Relaxed structures: NaGaSi2O6

The amount of Sb in NaGaSi2O6 was varied, by putting it in place of one Si atom in cells of 40 and 20 atoms. In each cell the atoms and the lattice relaxed.

Sb substituting for Si in NaGaSi2O6 (C2/c), 12.5% Sb, spin-polarized, relaxed in PBE (VASP):
40
Lattice="-4.4931 -3.9122 -4.6201 4.4585 -3.6964 -4.7646 4.2321 -6.9959 4.8864" pbc="T T T"
O 2.106 -9.774 -5.94
O -0.128 -6.288 -5.74
Ga 3.38 -10.516 -4.677
Na 1.61 -7.887 -4.593
Na -1.995 -5.305 -4.476
Ga 3.357 -5.175 -4.417
O 3.66 -8.806 -3.608
O 4.978 -6.081 -3.567
O 3.576 -3.526 -3.444
O 2.141 -11.241 -3.33
O 2.018 -5.965 -3.324
O -2.235 -2.788 -3.291
O -0.172 -4.398 -3.201
O -0.29 -7.135 -3.138
Si -1.005 -8.539 -2.613
Si 0.561 -5.789 -2.646
Si -0.736 -2.944 -2.609
Si 3.597 -8.834 -1.95
Sb 5.144 -11.855 -1.914
Si 5.126 -6.157 -1.907
Si 3.44 -3.574 -1.816
O 2.11 -8.511 -1.389
O 4.534 -7.589 -1.364
O 4.215 -10.177 -1.251
O 4.115 -5.003 -1.28
O 1.966 -3.375 -1.189
O 6.771 -11.279 -0.986
O -0.906 -8.555 -0.967
O 0.492 -5.767 -1.004
O 0.828 -11.007 -0.878
O -0.792 -3.068 -0.949
Ga 0.942 -9.28 -0.145
Na 2.571 -6.596 -0.087
Na 6.173 -9.32 0.082
Ga 0.717 -4.11 0.078
O 0.56 -7.68 0.864
O 2.027 -4.786 1.348
O 4.348 -5.964 1.498
O 4.442 -8.682 1.76
Si 5.23 -7.244 2.101

Sb substituting for Si in NaGaSi2O6 (C2/c), 25% Sb, spin-polarized, relaxed in PBE (VASP):
20
Lattice="-0.0025 -5.3661 -0.0609 -4.9633 1.4535 -5.334 4.2514 1.4584 -4.6532" pbc="T T T"
O -0.035 0.557 -9.221
O -1.153 -2.122 -8.897
Sb 0.784 0.43 -7.293
Si -1.286 -2.189 -7.23
O -2.804 -2.055 -6.658
O -0.575 1.819 -6.568
O -0.485 -0.899 -6.539
Na -2.309 0.286 -5.74
O 1.902 0.798 -5.68
Ga -4.336 -2.51 -5.602
Na 1.211 -2.466 -5.116
Ga 3.34 0.137 -4.596
O -0.195 -4.374 -3.435
O -0.168 -1.689 -3.365
O -2.493 -2.926 -3.329
O 2.142 -0.528 -3.269
Si -0.955 -3.038 -2.826
Si 0.619 -0.344 -2.801
O -0.858 -3.09 -1.176
O 0.512 -0.338 -1.141
